Crystal record: Sc6In2GaS3 (C2/m)

Sc6In2GaS3 was built from Sc2InS (R-3m) by replacing 33.3% of the In by Ga in an ordered pattern.

How was it computed?
We optimised the atoms and lattice with plane-wave r2SCAN in our DFT code, keeping the symmetry. For comparison we relaxed it with the hybrid HSE06 (our DFT code) and PBEsol (our DFT code).

Computing times, on virtual CPUs of a shared AMD EPYC server
Method | k-points | One run
r2SCAN (our DFT code) | 6×6×4 | 83 s on 1 CPU
PBEsol (our DFT code) | 6×6×4 | 51 s on 1 CPU
OFR2 (VASP) | 6×6×4 | not given
r2SCAN (our DFT code, second run) | 6×6×4 | 42 s on 1 CPU
HSE06 (our DFT code) | 6×6×4 | 70 s on 6 CPUs
One run is the wall time to compute the 12-atom cell from scratch, at fixed geometry with those k-points, plus any analysis of its bands, orbitals and charges, which differs between methods.

The formation energy's elemental references include the S8 molecule. HSE06 tends to make a metal's bands too wide and its moments too large, so a GGA is often nearer to measurement. The density of states is a broadened average over interpolated bands, and can be 20% or more from the value at the Fermi level itself.

What does the calculation predict?
Property | Method and value
Formation energy (eV/atom) | r2SCAN gives −1.339, HSE06 gives −1.293, PBEsol gives −1.262
Volume per atom (Å³) | r2SCAN gives 20.33, HSE06 gives 20.23, PBEsol gives 19.69
Bulk modulus (GPa) | HSE06 gives 84, PBEsol gives 84
Density of states within 0.4 eV of E_F (states/eV per atom) | r2SCAN gives 0.46, HSE06 gives 0.38, PBEsol gives 0.49

It has no band gap in r2SCAN, and the states at the Fermi level are mainly Sc d. It has none in HSE06 either. LDA in the program GPAW has no result, as it didn't converge within the allowed steps.

What is known of its stability?
At 0 K, r2SCAN finds no imaginary vibration at the zone centre. Its r2SCAN energy of mixing from Sc2InS and Sc2GaS in the R-3m structure is +20 meV/atom.

Where are the atoms?
The crystal is monoclinic (C2/m). Its primitive cell in extended XYZ format, in Å:
12
Lattice="-0.0025 6.1769 0.0016 5.3456 3.0863 0.0033 -1.7853 -1.0308 -7.3871" pbc="T T T"
S 1.78 1.028 -3.692
S 3.549 4.136 -3.69
S 0.008 4.096 -3.692
Sc 1.743 5.165 -2.168
Sc 3.597 2.077 -2.183
Sc -0.004 2.018 -2.169
Sc -0.037 -0.021 -5.201
Sc 1.815 3.068 -5.214
Sc 3.561 6.215 -5.213
Ga 0 0 0
In 1.787 3.077 0.002
In 3.556 6.186 0.003